Monoclinic SbP3N4 from first principles

This crystal was built from InB3N4 (Cm; itself made from BN by substitution) by replacing In by Sb, then replacing B by P.

Method
We optimised the atoms and lattice with plane-wave r2SCAN in VASP, keeping the symmetry. We then ran RPA@r2SCAN (VASP) on the result. For comparison we relaxed it with PBEsol (VASP).

Computing times, on virtual CPUs of a shared AMD EPYC server
Method | k-points | One run
r2SCAN (VASP) | 15×15×6 | not given
r2SCAN (GPAW) | 15×15×6 | 58 min on 8 CPUs
PBEsol (VASP) | 15×15×6 | not given
HSE06 (VASP) | 8×8×3 | not given
RPA@r2SCAN (VASP) | n/a | not given
One run is the wall time to compute the 8-atom cell from scratch, at fixed geometry with those k-points, plus any analysis of its bands, orbitals and charges, which differs between methods. The RPA's time for a cell covers about twenty starts of its program, on the primitive cell and several k-meshes, which count as one run.

The cell's proportions changed by 26% as it relaxed. A machine-learned potential finds that this structure, once disturbed, distorts and gains at least 18 meV per atom. Spin-orbit coupling is left out of the properties listed below, though the crystal holds Sb. The formation energy's elemental references include orthorhombic P. The RPA's numerical error is about 5 meV per atom in a crystal with a clear gap and 15 in one without, or at times three times that, so it doesn't resolve smaller differences.

Structure
The crystal is monoclinic (Cm). Its primitive cell in POSCAR format:
SbP3N4
1.0
5.0535 -1.3874 -0.9248
5.0535 1.3874 -0.9248
-1.563 0 9.0669
P N Sb
3 4 1
Direct
0.9051 0.9051 0.0237
0.5249 0.5249 0.699
0.2706 0.2706 0.7067
0.4884 0.4884 0.0403
0.099 0.099 0.6218
0.8049 0.8049 0.8227
0.3581 0.3581 0.5953
0.7989 0.7989 0.2405

Properties
Property | r2SCAN | PBEsol | RPA@r2SCAN
Band gap (eV) | 0.09 | 0.00 | n/a
Formation energy (eV/atom) | 0.048 | 0.029 | 0.236
Volume per atom (Å³) | 15.39 | 14.98 | n/a

The r2SCAN gap is so narrow that the bands may be crossed or inverted. In GPAW, r2SCAN gives a formation energy of 0.153 eV/atom.

Stability
At 0 K, the machine-learned potential PET-OMat-S finds almost no stiffness against one strain. In r2SCAN it is unstable against its elements.